Relaxed structures: Zr3GeO8

One point defect at a time was put into Zr3GeO8: O vacancy (3-fold site); Zr vacancy (8-fold site). The perfect cell has 24 atoms. Its lattice was held, and the atoms relaxed.

A neutral O vacancy (3-fold site) in Zr3GeO8 (I-42m), 24-atom cell, relaxed in PBE (GPAW):
23
Lattice="-2.5193 2.5193 -5.2794 2.5193 -2.5193 -5.2794 -5.0386 -5.0386 0" pbc="T T T"
O -1.082 -1.082 -9.657
O -3.967 -3.967 -9.499
Zr -2.569 -5.036 -7.889
Zr -5.036 -2.569 -7.889
O -1.006 -1.006 -6.975
O -1.47 -3.636 -6.261
O -3.636 -1.47 -6.261
O -3.527 -6.313 -6.193
O -6.313 -3.527 -6.193
Ge -2.541 -2.541 -5.304
Zr -0.004 -0.004 -5.253
O -3.637 -3.637 -4.401
O -1.453 -1.453 -4.35
O -1.003 -4.054 -3.616
O -4.054 -1.003 -3.616
O 0.974 -1.012 -3.547
O -1.012 0.974 -3.547
Zr -0.02 -2.552 -2.667
Zr -2.552 -0.02 -2.667
O -3.496 -3.496 -1.697
O -1.478 -1.478 -1.671
Ge -5.007 -5.007 -0.006
Zr -2.527 -2.527 -0.017

A neutral Zr vacancy (8-fold site) in Zr3GeO8 (I-42m), 24-atom cell, spin-polarized, relaxed in PBE (GPAW):
{"group": "Amm2", "cell": {"a": 7.126, "b": 7.126, "c": 10.559}, "sites": [["Ge", "2a", 0, 0, 0.0042], ["Ge", "2b", 0.5, 0, 0.5095], ["O", "4c", 0.2146, 0, 0.9149], ["O", "4c", 0.2364, 0, 0.6601], ["O", "4c", 0.305, 0, 0.1595], ["O", "4c", 0.3117, 0, 0.3918], ["O", "4d", 0, 0.2002, 0.1092], ["O", "4d", 0, 0.22, 0.3423], ["O", "4e", 0.5, 0.1863, 0.8361], ["O", "4e", 0.5, 0.226, 0.5819], ["Zr", "2b", 0.5, 0, 0.9993], ["Zr", "8f", 0.2427, 0.2483, 0.7489]]}
